Relaxed structures: FeNiSnO4

One point defect at a time was put into FeNiSnO4: Fe vacancy; Ni-on-Sn antisite. The perfect cell has 28 atoms. Its lattice was held, and the atoms relaxed.

A neutral Fe vacancy in FeNiSnO4 (Imma), 28-atom cell, spin-polarized, relaxed in r2SCAN:
27
Lattice="-5.9775 0 0 0 -6.2664 0 0 0 8.5917" pbc="T T T"
Sn 0 -6.221 0.009
Sn 0 -3.178 0.009
O -4.603 -1.567 0.024
O -1.374 -1.567 0.024
O 0 -3.033 2.073
O 0 -0.1 2.073
Ni -4.458 -1.567 2.178
Ni -1.52 -1.567 2.178
O -2.989 -2.898 2.337
O -2.989 -0.235 2.337
Fe 0 -4.7 3.042
Sn -2.989 -6.258 4.278
Sn -2.989 -3.141 4.278
O -4.439 -1.567 4.342
O -1.538 -1.567 4.342
O -4.416 -4.7 4.358
O -1.561 -4.7 4.358
Fe 0 -1.567 5.493
O -2.989 -6.18 6.335
O -2.989 -3.22 6.335
Ni -4.489 -4.7 6.435
Ni -1.488 -4.7 6.435
O 0 -6.222 6.478
O 0 -3.178 6.478
Fe -2.989 -1.567 7.458
O -4.63 -4.7 8.412
O -1.348 -4.7 8.412

A neutral Fe vacancy in FeNiSnO4 (Imma), 28-atom cell, spin-polarized, relaxed in PBEsol:
27
Lattice="-5.9674 0 0 0 -6.2323 0 0 0 8.5007" pbc="T T T"
Sn 0 -6.188 0.011
Sn 0 -3.16 0.011
O -4.572 -1.558 0.045
O -1.396 -1.558 0.045
O 0 -3 2.086
O 0 -0.116 2.086
Ni -4.456 -1.558 2.161
Ni -1.511 -1.558 2.161
O -2.984 -2.864 2.264
O -2.984 -0.252 2.264
Fe 0 -4.674 3.035
Sn -2.984 -6.23 4.227
Sn -2.984 -3.118 4.227
O -4.415 -4.674 4.322
O -1.552 -4.674 4.322
O -4.443 -1.558 4.256
O -1.525 -1.558 4.256
Fe 0 -1.558 5.448
O -2.984 -6.142 6.304
O -2.984 -3.207 6.304
O 0 -6.152 6.383
Ni -4.488 -4.674 6.364
Ni -1.479 -4.674 6.364
O 0 -3.196 6.383
Fe -2.984 -1.558 7.365
O -4.598 -4.674 8.322
O -1.369 -4.674 8.322

A neutral Ni-on-Sn antisite in FeNiSnO4 (Imma), 28-atom cell, spin-polarized, relaxed in r2SCAN:
{"group": "P2/m", "cell": {"a": 6.266, "b": 5.977, "c": 8.592, "beta": 90.0}, "sites": [["Fe", "2m", 0.2579, 0, 0.6524], ["Fe", "2n", 0.2495, 0.5, 0.8719], ["Ni", "1d", 0.5, 0, 0], ["Ni", "4o", 0.2561, 0.2468, 0.2453], ["O", "2m", 0.0185, 0, 0.2405], ["O", "2m", 0.4798, 0, 0.2402], ["O", "2n", 0.0123, 0.5, 0.2593], ["O", "2n", 0.4901, 0.5, 0.2588], ["O", "4o", 0.2457, 0.2361, 0.0041], ["O", "4o", 0.2509, 0.2659, 0.4926], ["Sn", "1a", 0, 0, 0], ["Sn", "1f", 0, 0.5, 0.5], ["Sn", "1h", 0.5, 0.5, 0.5]]}

A neutral Ni-on-Sn antisite in FeNiSnO4 (Imma), 28-atom cell, spin-polarized, relaxed in PBEsol:
{"group": "P2/m", "cell": {"a": 6.232, "b": 5.967, "c": 8.501, "beta": 90.0}, "sites": [["Fe", "2m", 0.2588, 0, 0.6487], ["Fe", "2n", 0.2498, 0.5, 0.8737], ["Ni", "1d", 0.5, 0, 0], ["Ni", "4o", 0.2561, 0.2464, 0.2461], ["O", "2m", 0.0174, 0, 0.2457], ["O", "2m", 0.4804, 0, 0.2425], ["O", "2n", 0.0144, 0.5, 0.2552], ["O", "2n", 0.4863, 0.5, 0.255], ["O", "4o", 0.2489, 0.236, 0.0076], ["O", "4o", 0.2516, 0.2605, 0.493], ["Sn", "1a", 0, 0, 0], ["Sn", "1f", 0, 0.5, 0.5], ["Sn", "1h", 0.5, 0.5, 0.5]]}
